Relaxed structures: NiSi2

Biaxial strain was applied to NiSi2 in the (001) plane. Positive strain is tensile. The atoms and the rest of the lattice relaxed, so that the only stress is the imposed one.

NiSi2 (Fm-3m), -1.5% biaxial strain in the (001) plane, relaxed in PBE (VASP):
{"group": "I4/mmm", "cell": {"a": 3.791, "c": 5.557}, "sites": [["Ni", "2a", 0, 0, 0], ["Si", "4d", 0, 0.5, 0.25]]}

NiSi2 (Fm-3m), +3% biaxial strain in the (001) plane, relaxed in PBE (VASP):
{"group": "I4/mmm", "cell": {"a": 3.965, "c": 5.225}, "sites": [["Ni", "2a", 0, 0, 0], ["Si", "4d", 0, 0.5, 0.25]]}

NiSi2 (Fm-3m), +3% biaxial strain in the (001) plane, other dimensions held, relaxed in PBE (VASP):
{"group": "I4/mmm", "cell": {"a": 3.965, "c": 5.443}, "sites": [["Ni", "2a", 0, 0, 0], ["Si", "4d", 0, 0.5, 0.25]]}
